Relaxed structures: GaAlO3

A uniaxial stress strained GaAlO3 along [0001]. Positive strain is tensile. The atoms and the rest of the lattice relaxed, so that the only stress is the imposed one.

GaAlO3 (R3c), +0.8% uniaxial strain along [0001], relaxed in PBEsol (VASP):
{"group": "R3c", "cell": {"a": 4.882, "c": 13.308}, "sites": [["Al", "6a", 0, 0, 0.3502], ["Ga", "6a", 0, 0, 0.1416], ["O", "18b", 0.0387, 0.3533, 0.4194]]}

GaAlO3 (R3c), +1.6% uniaxial strain along [0001], relaxed in PBEsol (VASP):
{"group": "R3c", "cell": {"a": 4.875, "c": 13.413}, "sites": [["Al", "6a", 0, 0, 0.35], ["Ga", "6a", 0, 0, 0.1421], ["O", "18b", 0.0384, 0.3532, 0.4193]]}

GaAlO3 (R3c), +2.4% uniaxial strain along [0001], relaxed in PBEsol (VASP):
{"group": "R3c", "cell": {"a": 4.867, "c": 13.519}, "sites": [["Al", "6a", 0, 0, 0.3498], ["Ga", "6a", 0, 0, 0.1425], ["O", "18b", 0.0382, 0.3531, 0.4192]]}

GaAlO3 (R3c), +2.4% uniaxial strain along [0001], other dimensions held, relaxed in PBEsol (VASP):
{"group": "R3c", "cell": {"a": 4.89, "c": 13.519}, "sites": [["Al", "6a", 0, 0, 0.35], ["Ga", "6a", 0, 0, 0.1423], ["O", "18b", 0.0383, 0.3534, 0.4192]]}
